Relaxed structures: ScV2AlO6

In ScV2AlO6, one Al atom in 4 was replaced by Si, Zn or Ge. All runs used one cell of 40 atoms, in which the atoms and the lattice relaxed.

Si substituting for Al in ScV2AlO6 (R3), 1 in 4, spin-polarized, relaxed in r2SCAN:
{"group": "R3", "cell": {"a": 10.08, "c": 13.684}, "sites": [["Al", "9b", 0.0008, 0.5005, 0.5072], ["O", "9b", 0.0089, 0.358, 0.6044], ["O", "9b", 0.0119, 0.6722, 0.444], ["O", "9b", 0.0151, 0.8265, 0.936], ["O", "9b", 0.0157, 0.1608, 0.4494], ["O", "9b", 0.1413, 0.139, 0.6013], ["O", "9b", 0.1571, 0.4872, 0.4424], ["O", "9b", 0.1648, 0.0079, 0.1107], ["O", "9b", 0.1738, 0.6939, 0.9392], ["Sc", "3a", 0, 0, 0.003], ["Sc", "9b", 0.0014, 0.4993, 0.0005], ["Si", "3a", 0, 0, 0.5131], ["V", "3a", 0, 0, 0.2065], ["V", "3a", 0, 0, 0.7139], ["V", "9b", 0.0007, 0.5031, 0.7094], ["V", "9b", 0.0012, 0.4996, 0.2049]]}

Si substituting for Al in ScV2AlO6 (R3), 1 in 4, spin-polarized, relaxed in PBEsol:
{"group": "R3", "cell": {"a": 10.009, "c": 13.657}, "sites": [["Al", "9b", 0.1659, 0.3337, 0.8415], ["O", "9b", 0.0038, 0.8608, 0.6], ["O", "9b", 0.0097, 0.3569, 0.6056], ["O", "9b", 0.0103, 0.1601, 0.4476], ["O", "9b", 0.0114, 0.6711, 0.4445], ["O", "9b", 0.0166, 0.8243, 0.9386], ["O", "9b", 0.1595, 0.4879, 0.4442], ["O", "9b", 0.1617, 0.0038, 0.112], ["O", "9b", 0.1769, 0.6924, 0.9385], ["Sc", "3a", 0, 0, 0.0017], ["Sc", "9b", 0.0008, 0.5007, 0.0014], ["Si", "3a", 0, 0, 0.5111], ["V", "3a", 0, 0, 0.2037], ["V", "3a", 0, 0, 0.7108], ["V", "9b", 0.1659, 0.832, 0.0413], ["V", "9b", 0.166, 0.8324, 0.5371]]}

Si substituting for Al in ScV2AlO6 (R3), 1 in 4, spin-polarized, relaxed in HSE06:
{"group": "R3", "cell": {"a": 10.095, "c": 13.631}, "sites": [["Al", "9b", 0.0005, 0.5004, 0.5073], ["O", "9b", 0.0077, 0.3584, 0.6044], ["O", "9b", 0.0128, 0.673, 0.4433], ["O", "9b", 0.0141, 0.8278, 0.9363], ["O", "9b", 0.0152, 0.161, 0.4495], ["O", "9b", 0.1405, 0.1391, 0.6016], ["O", "9b", 0.1583, 0.487, 0.4425], ["O", "9b", 0.1667, 0.6946, 0.9403], ["O", "9b", 0.1678, 0.007, 0.1087], ["Sc", "3a", 0, 0, 0.005], ["Sc", "9b", 0.0021, 0.4996, 0.9991], ["Si", "3a", 0, 0, 0.5128], ["V", "3a", 0, 0, 0.2073], ["V", "3a", 0, 0, 0.714], ["V", "9b", 0.0022, 0.5045, 0.7103], ["V", "9b", 0.1653, 0.3335, 0.5385]]}

Si substituting for Al in ScV2AlO6 (R3), 1 in 4, spin-polarized, relaxed in HISS:
{"group": "R3", "cell": {"a": 10.082, "c": 13.593}, "sites": [["Al", "9b", 0.0002, 0.5004, 0.5071], ["O", "9b", 0.0069, 0.3582, 0.6045], ["O", "9b", 0.0134, 0.6733, 0.4433], ["O", "9b", 0.0143, 0.8284, 0.9365], ["O", "9b", 0.0151, 0.1608, 0.4494], ["O", "9b", 0.14, 0.1387, 0.6015], ["O", "9b", 0.1581, 0.4867, 0.4426], ["O", "9b", 0.1649, 0.6945, 0.9403], ["O", "9b", 0.1684, 0.0071, 0.1084], ["Sc", "3a", 0, 0, 0.0053], ["Sc", "9b", 0.0018, 0.4999, 0.999], ["Si", "3a", 0, 0, 0.5124], ["V", "3a", 0, 0, 0.2076], ["V", "3a", 0, 0, 0.7138], ["V", "9b", 0.0022, 0.5041, 0.7104], ["V", "9b", 0.1657, 0.334, 0.5388]]}

Zn substituting for Al in ScV2AlO6 (R3), 1 in 4, spin-polarized, relaxed in r2SCAN:
{"group": "R3", "cell": {"a": 10.116, "c": 13.685}, "sites": [["Al", "9b", 0.0004, 0.4997, 0.5073], ["O", "9b", 0.007, 0.3615, 0.6056], ["O", "9b", 0.0076, 0.6702, 0.4446], ["O", "9b", 0.009, 0.1884, 0.4423], ["O", "9b", 0.0173, 0.8266, 0.9367], ["O", "9b", 0.0217, 0.8589, 0.6117], ["O", "9b", 0.1618, 0.0105, 0.1119], ["O", "9b", 0.1627, 0.4892, 0.4459], ["O", "9b", 0.1748, 0.6885, 0.9388], ["Sc", "3a", 0, 0, 0.0011], ["Sc", "9b", 0.1672, 0.3369, 0.3327], ["V", "3a", 0, 0, 0.2061], ["V", "3a", 0, 0, 0.7052], ["V", "9b", 0.0012, 0.5018, 0.7101], ["V", "9b", 0.1664, 0.8325, 0.5395], ["Zn", "3a", 0, 0, 0.491]]}

Zn substituting for Al in ScV2AlO6 (R3), 1 in 4, spin-polarized, relaxed in PBEsol:
{"group": "R3", "cell": {"a": 10.054, "c": 13.641}, "sites": [["Al", "9b", 0.0014, 0.5006, 0.5068], ["O", "9b", 0.0074, 0.6724, 0.4459], ["O", "9b", 0.0087, 0.1885, 0.4436], ["O", "9b", 0.011, 0.361, 0.6045], ["O", "9b", 0.0151, 0.8237, 0.9376], ["O", "9b", 0.0206, 0.8583, 0.6135], ["O", "9b", 0.1614, 0.0066, 0.1112], ["O", "9b", 0.1651, 0.492, 0.4452], ["O", "9b", 0.1774, 0.6919, 0.9401], ["Sc", "3a", 0, 0, 0.9998], ["Sc", "9b", 0.1665, 0.3354, 0.333], ["V", "3a", 0, 0, 0.2044], ["V", "3a", 0, 0, 0.7047], ["V", "9b", 0.0016, 0.5015, 0.2047], ["V", "9b", 0.002, 0.5006, 0.7079], ["Zn", "3a", 0, 0, 0.4929]]}

Zn substituting for Al in ScV2AlO6 (R3), 1 in 4, spin-polarized, relaxed in HSE06:
{"group": "R3", "cell": {"a": 10.126, "c": 13.701}, "sites": [["Al", "9b", 0.0019, 0.5011, 0.5067], ["O", "9b", 0.005, 0.3623, 0.6059], ["O", "9b", 0.0079, 0.6702, 0.4439], ["O", "9b", 0.0103, 0.19, 0.442], ["O", "9b", 0.0134, 0.854, 0.6107], ["O", "9b", 0.0189, 0.8271, 0.9374], ["O", "9b", 0.1587, 0.0112, 0.1133], ["O", "9b", 0.1628, 0.4894, 0.4454], ["O", "9b", 0.1737, 0.154, 0.2703], ["Sc", "3a", 0, 0, 0.9996], ["Sc", "9b", 0.1663, 0.3367, 0.3327], ["V", "3a", 0, 0, 0.2066], ["V", "3a", 0, 0, 0.7065], ["V", "9b", 0.001, 0.5014, 0.711], ["V", "9b", 0.1664, 0.3338, 0.5401], ["Zn", "3a", 0, 0, 0.4934]]}

Zn substituting for Al in ScV2AlO6 (R3), 1 in 4, spin-polarized, relaxed in HISS:
{"group": "R3", "cell": {"a": 10.106, "c": 13.664}, "sites": [["Al", "9b", 0.0019, 0.5009, 0.5063], ["O", "9b", 0.0046, 0.3623, 0.6058], ["O", "9b", 0.0079, 0.67, 0.444], ["O", "9b", 0.0114, 0.1899, 0.442], ["O", "9b", 0.0129, 0.854, 0.6108], ["O", "9b", 0.0192, 0.827, 0.9376], ["O", "9b", 0.158, 0.011, 0.1134], ["O", "9b", 0.1621, 0.4889, 0.4455], ["O", "9b", 0.173, 0.1535, 0.2702], ["Sc", "3a", 0, 0, 0.9991], ["Sc", "9b", 0.1663, 0.3366, 0.3327], ["V", "3a", 0, 0, 0.2065], ["V", "3a", 0, 0, 0.7067], ["V", "9b", 0.0006, 0.501, 0.7109], ["V", "9b", 0.1666, 0.3337, 0.5402], ["Zn", "3a", 0, 0, 0.4936]]}

Ge substituting for Al in ScV2AlO6 (R3), 1 in 4, spin-polarized, relaxed in r2SCAN:
{"group": "R3", "cell": {"a": 10.124, "c": 13.73}, "sites": [["Al", "9b", 0.0002, 0.5005, 0.5066], ["Ge", "3a", 0, 0, 0.5106], ["O", "9b", 0.0023, 0.8564, 0.6051], ["O", "9b", 0.0085, 0.3584, 0.6038], ["O", "9b", 0.0114, 0.6728, 0.4445], ["O", "9b", 0.0155, 0.8278, 0.9359], ["O", "9b", 0.016, 0.1708, 0.447], ["O", "9b", 0.1575, 0.4885, 0.4426], ["O", "9b", 0.1646, 0.0086, 0.1104], ["O", "9b", 0.1732, 0.6938, 0.9393], ["Sc", "3a", 0, 0, 0.0039], ["Sc", "9b", 0.001, 0.4985, 0.0001], ["V", "3a", 0, 0, 0.2069], ["V", "3a", 0, 0, 0.715], ["V", "9b", 0.0027, 0.5045, 0.7085], ["V", "9b", 0.167, 0.3364, 0.5388]]}

Ge substituting for Al in ScV2AlO6 (R3), 1 in 4, spin-polarized, relaxed in PBEsol:
{"group": "R3", "cell": {"a": 10.056, "c": 13.699}, "sites": [["Al", "9b", 0.1666, 0.3345, 0.841], ["Ge", "3a", 0, 0, 0.5081], ["O", "9b", 0.0092, 0.3576, 0.6049], ["O", "9b", 0.0101, 0.8592, 0.6047], ["O", "9b", 0.0105, 0.1713, 0.4452], ["O", "9b", 0.011, 0.6716, 0.445], ["O", "9b", 0.017, 0.8258, 0.9382], ["O", "9b", 0.1599, 0.4891, 0.4444], ["O", "9b", 0.1614, 0.0046, 0.1119], ["O", "9b", 0.176, 0.6919, 0.9388], ["Sc", "3a", 0, 0, 0.0025], ["Sc", "9b", 0.0002, 0.4997, 0.0008], ["V", "3a", 0, 0, 0.2042], ["V", "3a", 0, 0, 0.7117], ["V", "9b", 0.0022, 0.5028, 0.707], ["V", "9b", 0.1683, 0.8306, 0.5373]]}

Ge substituting for Al in ScV2AlO6 (R3), 1 in 4, spin-polarized, relaxed in HSE06:
{"group": "R3", "cell": {"a": 10.138, "c": 13.677}, "sites": [["Al", "9b", 0.1662, 0.8327, 0.84], ["Ge", "3a", 0, 0, 0.5104], ["O", "9b", 0.0028, 0.8573, 0.6052], ["O", "9b", 0.0071, 0.3588, 0.6037], ["O", "9b", 0.0122, 0.6736, 0.4438], ["O", "9b", 0.0144, 0.8287, 0.9363], ["O", "9b", 0.0157, 0.1707, 0.447], ["O", "9b", 0.1585, 0.4884, 0.4429], ["O", "9b", 0.1661, 0.6944, 0.9404], ["O", "9b", 0.1675, 0.0077, 0.1083], ["Sc", "3a", 0, 0, 0.0057], ["Sc", "9b", 0.0016, 0.4991, 0.9989], ["V", "3a", 0, 0, 0.2077], ["V", "3a", 0, 0, 0.715], ["V", "9b", 0.004, 0.5056, 0.7095], ["V", "9b", 0.1672, 0.3379, 0.5391]]}

Ge substituting for Al in ScV2AlO6 (R3), 1 in 4, spin-polarized, relaxed in HISS:
{"group": "R3", "cell": {"a": 10.123, "c": 13.64}, "sites": [["Al", "9b", 0.1663, 0.8326, 0.8398], ["Ge", "3a", 0, 0, 0.5101], ["O", "9b", 0.0027, 0.8579, 0.605], ["O", "9b", 0.0064, 0.3585, 0.6038], ["O", "9b", 0.0129, 0.6739, 0.4438], ["O", "9b", 0.0148, 0.8294, 0.9365], ["O", "9b", 0.0157, 0.17, 0.4471], ["O", "9b", 0.1584, 0.488, 0.443], ["O", "9b", 0.1645, 0.6943, 0.9404], ["O", "9b", 0.168, 0.0077, 0.108], ["Sc", "3a", 0, 0, 0.0058], ["Sc", "9b", 0.0013, 0.4993, 0.9989], ["V", "3a", 0, 0, 0.2078], ["V", "3a", 0, 0, 0.7148], ["V", "9b", 0.0038, 0.5049, 0.7095], ["V", "9b", 0.1676, 0.3381, 0.5394]]}
